Relaxed structures: Ge

The crystal structure of Ge was changed from lonsdaleite to P43212, Ia-3 or R-3. The composition was held, and the atoms and the lattice relaxed within each structure's symmetry.

Ge (P43212), relaxed in PBEsol (GPAW):
{"group": "P4_32_12", "cell": {"a": 5.93, "c": 7.002}, "sites": [["Ge", "4a", 0.0887, 0.0887, 0], ["Ge", "8b", 0.1312, 0.6707, 0.0057]]}
